Relaxed structures: Pd5Sn7

One point defect at a time was put into Pd5Sn7: Pd vacancy (5-fold site); Pd vacancy (10-fold site); O interstitial. The perfect cell has 36 atoms. Its lattice was held, and the atoms relaxed.

Pd5Sn7 (I4mm), relaxed in PBEsol:
{"group": "I4mm", "cell": {"a": 8.702, "c": 6.537}, "sites": [["Pd", "2a", 0, 0, 0.9956], ["Pd", "8d", 0, 0.2417, 0.6593], ["Sn", "2a", 0, 0, 0.3886], ["Sn", "4b", 0, 0.5, 0.3997], ["Sn", "8c", 0.2156, 0.2156, 0.9884]]}

A neutral Pd vacancy (5-fold site) in Pd5Sn7 (I4mm), 36-atom cell, relaxed in r2SCAN:
{"group": "I4mm", "cell": {"a": 8.745, "c": 19.847}, "sites": [["Pd", "2a", 0, 0, 0.3324], ["Pd", "2a", 0, 0, 0.6651], ["Pd", "8d", 0, 0.2409, 0.7811], ["Pd", "8d", 0, 0.2442, 0.448], ["Pd", "8d", 0, 0.2444, 0.1131], ["Sn", "2a", 0, 0, 0.2022], ["Sn", "2a", 0, 0, 0.5343], ["Sn", "2a", 0, 0, 0.884], ["Sn", "4b", 0, 0.5, 0.0318], ["Sn", "4b", 0, 0.5, 0.2004], ["Sn", "4b", 0, 0.5, 0.3659], ["Sn", "8c", 0.1987, 0.1987, 0.9983], ["Sn", "8c", 0.2158, 0.2158, 0.6714], ["Sn", "8c", 0.2169, 0.2169, 0.3405]]}

A neutral Pd vacancy (5-fold site) in Pd5Sn7 (I4mm), 36-atom cell, relaxed in PBEsol:
{"group": "I4mm", "cell": {"a": 8.702, "c": 19.611}, "sites": [["Pd", "2a", 0, 0, 0.3355], ["Pd", "2a", 0, 0, 0.6682], ["Pd", "8d", 0, 0.2388, 0.7808], ["Pd", "8d", 0, 0.2418, 0.1129], ["Pd", "8d", 0, 0.242, 0.4481], ["Sn", "2a", 0, 0, 0.2039], ["Sn", "2a", 0, 0, 0.536], ["Sn", "2a", 0, 0, 0.8831], ["Sn", "4b", 0, 0.5, 0.0326], ["Sn", "4b", 0, 0.5, 0.2012], ["Sn", "4b", 0, 0.5, 0.367], ["Sn", "8c", 0.198, 0.198, 0.9976], ["Sn", "8c", 0.2159, 0.2159, 0.6701], ["Sn", "8c", 0.2166, 0.2166, 0.3394]]}

A neutral Pd vacancy (10-fold site) in Pd5Sn7 (I4mm), 36-atom cell, relaxed in r2SCAN:
35
Lattice="0 8.7445 0 8.7445 0 0 -4.3723 4.3723 -9.9236" pbc="T T T"
Pd 4.372 4.386 -9.859
Pd -2.139 8.744 -8.891
Pd 2.139 8.744 -8.891
Pd 0 10.878 -8.898
Pd 0 6.61 -8.796
Sn 4.372 4.497 -7.269
Sn 0 4.371 -7.242
Sn 4.372 8.652 -7.216
Sn -1.89 10.625 -6.753
Sn 1.89 10.625 -6.753
Sn -1.96 6.852 -6.631
Sn 1.961 6.852 -6.631
Pd 0 8.729 -6.62
Pd 4.372 10.985 -5.598
Pd -2.233 4.328 -5.544
Pd 2.233 4.328 -5.544
Sn 0 8.746 -4.032
Sn 4.372 8.691 -4.045
Sn 0 4.337 -3.923
Sn 2.499 6.322 -3.53
Sn 6.246 6.322 -3.53
Sn 2.523 2.491 -3.4
Sn 6.221 2.491 -3.4
Pd 4.372 4.411 -3.268
Pd 0 6.605 -2.287
Pd 2.134 8.769 -2.259
Pd 6.61 8.769 -2.259
Pd 0 2.112 -2.232
Sn 4.372 4.345 -0.696
Sn 0 4.372 -0.639
Sn 4.372 8.755 -0.646
Sn 1.904 1.878 -0.08
Sn 6.841 1.878 -0.08
Sn 1.871 6.871 -0.125
Sn 6.874 6.871 -0.125

A neutral Pd vacancy (10-fold site) in Pd5Sn7 (I4mm), 36-atom cell, relaxed in PBEsol:
35
Lattice="0 8.7018 0 8.7018 0 0 -4.3509 4.3509 -9.8056" pbc="T T T"
Pd 4.351 4.354 -9.801
Pd -2.106 8.699 -8.776
Pd 2.106 8.699 -8.776
Pd 0 10.809 -8.78
Pd 0 6.598 -8.698
Sn 0 4.363 -7.167
Sn 4.351 4.491 -7.205
Sn 4.351 8.648 -7.164
Pd 0 8.686 -6.599
Sn -1.875 10.58 -6.642
Sn 1.875 10.58 -6.642
Sn -1.961 6.834 -6.536
Sn 1.961 6.834 -6.536
Pd -2.24 4.322 -5.471
Pd 2.24 4.322 -5.471
Pd 4.351 10.96 -5.521
Sn 4.351 8.635 -4.023
Sn 0 8.696 -4.015
Sn 0 4.315 -3.888
Sn 2.487 6.276 -3.45
Sn 6.215 6.276 -3.45
Sn 2.508 2.465 -3.342
Sn 6.193 2.465 -3.342
Pd 4.351 4.378 -3.29
Pd 0 2.077 -2.203
Pd 0 6.587 -2.246
Pd 2.101 8.712 -2.226
Pd 6.601 8.712 -2.226
Sn 4.351 4.326 -0.72
Sn 4.351 8.713 -0.659
Sn 0 4.343 -0.646
Sn 1.892 1.863 -0.055
Sn 6.81 1.863 -0.055
Sn 1.867 6.83 -0.099
Sn 6.835 6.83 -0.099

A neutral O interstitial in Pd5Sn7 (I4mm), 36-atom cell, relaxed in r2SCAN:
37
Lattice="0 8.7445 0 8.7445 0 0 -4.3723 4.3723 -9.9236" pbc="T T T"
Pd 0.001 6.553 -9.001
Pd 2.178 8.727 -9.001
Pd -2.121 8.733 -8.862
Pd -0.004 10.849 -8.862
Sn 4.35 4.38 -7.356
Sn -0.025 4.365 -7.29
Sn 4.364 8.754 -7.29
Sn 1.998 6.732 -6.886
Pd 0.157 8.574 -6.868
Sn -1.948 10.674 -6.833
Sn -1.856 6.875 -6.727
Sn 1.852 10.587 -6.728
Pd 2.199 4.332 -5.586
Pd -2.291 4.423 -5.619
Pd 4.4 6.53 -5.584
Pd 4.298 11.021 -5.618
O -1.408 10.098 -4.92
Sn 0.025 8.71 -4.225
Sn -0.038 4.357 -3.989
Sn 4.368 8.767 -3.985
Sn 2.514 6.215 -3.47
Sn 6.292 2.436 -3.444
Sn 2.462 2.485 -3.437
Sn 6.244 6.267 -3.438
Pd 4.394 4.335 -3.335
Pd 0.005 6.612 -2.374
Pd 2.116 8.723 -2.365
Pd 0.04 2.122 -2.208
Pd 6.604 8.687 -2.199
Sn 4.361 4.368 -0.75
Sn 0.037 4.39 -0.691
Sn 4.337 8.691 -0.687
Sn 6.878 1.852 -0.165
Sn 1.901 6.825 -0.227
Sn 1.877 1.869 -0.109
Sn 6.861 6.849 -0.108
Pd 0.022 8.706 -0.002

A neutral O interstitial in Pd5Sn7 (I4mm), 36-atom cell, relaxed in PBEsol:
37
Lattice="0 8.7018 0 8.7018 0 0 -4.3509 4.3509 -9.8056" pbc="T T T"
Pd 0.01 6.552 -8.887
Pd 2.153 8.678 -8.889
Pd -2.092 8.691 -8.76
Pd 0.007 10.788 -8.77
Sn 4.338 4.369 -7.301
Sn -0.012 4.352 -7.224
Sn 4.34 8.713 -7.221
Sn 1.971 6.738 -6.758
Pd 0.137 8.577 -6.813
Sn -1.94 10.615 -6.749
Sn -1.836 6.845 -6.621
Sn 1.838 10.556 -6.627
Pd -2.281 4.374 -5.553
Pd 4.264 10.988 -5.552
Pd 2.22 4.338 -5.521
Pd 4.388 6.479 -5.517
O -1.584 9.87 -4.84
Sn 0.044 8.676 -4.172
Sn -0.028 4.328 -3.966
Sn 4.359 8.729 -3.949
Sn 6.26 2.442 -3.374
Sn 2.465 2.477 -3.37
Pd 4.374 4.324 -3.356
Sn 2.503 6.203 -3.418
Sn 6.218 6.237 -3.379
Pd 0.007 6.592 -2.349
Pd 2.094 8.682 -2.303
Pd 0.04 2.083 -2.21
Pd 6.601 8.644 -2.143
Sn 4.345 4.355 -0.775
Sn 0.039 4.359 -0.705
Sn 4.326 8.657 -0.689
Sn 1.895 6.782 -0.202
Sn 6.855 1.845 -0.137
Sn 1.872 1.864 -0.087
Sn 6.845 6.81 -0.079
Pd 0.034 8.662 -0.064
